Relaxed structures: Fe3PO7

Biaxial strain was applied to Fe3PO7 in the (0001) plane. Positive strain is tensile. The atoms and the rest of the lattice relaxed, so that the only stress is the imposed one.

Fe3PO7 (R3m), -0.75% biaxial strain in the (0001) plane, spin-polarized, not the ground state, relaxed in PBEsol (our DFT code):
{"group": "R3m", "cell": {"a": 7.984, "c": 6.973}, "sites": [["Fe", "9b", 0.0704, 0.5352, 0.0786], ["O", "3a", 0, 0, 0.2314], ["O", "9b", 0.2065, 0.4131, 0.1826], ["O", "9b", 0.2115, 0.1057, 0.9391], ["P", "3a", 0, 0, 0.0057]]}

Fe3PO7 (R3m), -1.5% biaxial strain in the (0001) plane, spin-polarized, not the ground state, relaxed in PBEsol (our DFT code):
{"group": "R3m", "cell": {"a": 7.924, "c": 7.025}, "sites": [["Fe", "9b", 0.0688, 0.5344, 0.0773], ["O", "3a", 0, 0, 0.2311], ["O", "9b", 0.2065, 0.413, 0.1821], ["O", "9b", 0.2128, 0.1064, 0.9405], ["P", "3a", 0, 0, 0.0072]]}

Fe3PO7 (R3m), -2.25% biaxial strain in the (0001) plane, spin-polarized, not the ground state, relaxed in PBEsol (our DFT code):
{"group": "R3m", "cell": {"a": 7.864, "c": 7.078}, "sites": [["Fe", "9b", 0.0671, 0.5336, 0.076], ["O", "3a", 0, 0, 0.2308], ["O", "9b", 0.2065, 0.413, 0.1815], ["O", "9b", 0.2142, 0.1071, 0.942], ["P", "3a", 0, 0, 0.0087]]}

Fe3PO7 (R3m), -2.25% biaxial strain in the (0001) plane, spin-polarized, not the ground state, relaxed in r2SCAN (VASP):
{"group": "R3m", "cell": {"a": 7.862, "c": 7.061}, "sites": [["Fe", "9b", 0.0679, 0.5339, 0.0764], ["O", "3a", 0, 0, 0.2297], ["O", "9b", 0.2065, 0.413, 0.1815], ["O", "9b", 0.2128, 0.1064, 0.9422], ["P", "3a", 0, 0, 0.0082]]}

Fe3PO7 (R3m), -2.25% biaxial strain in the (0001) plane, other dimensions held, spin-polarized, not the ground state, relaxed in PBEsol (our DFT code):
{"group": "R3m", "cell": {"a": 7.864, "c": 6.92}, "sites": [["Fe", "9b", 0.0689, 0.5345, 0.0763], ["O", "3a", 0, 0, 0.2345], ["O", "9b", 0.2054, 0.4107, 0.1796], ["O", "9b", 0.2143, 0.1072, 0.9426], ["P", "3a", 0, 0, 0.0082]]}
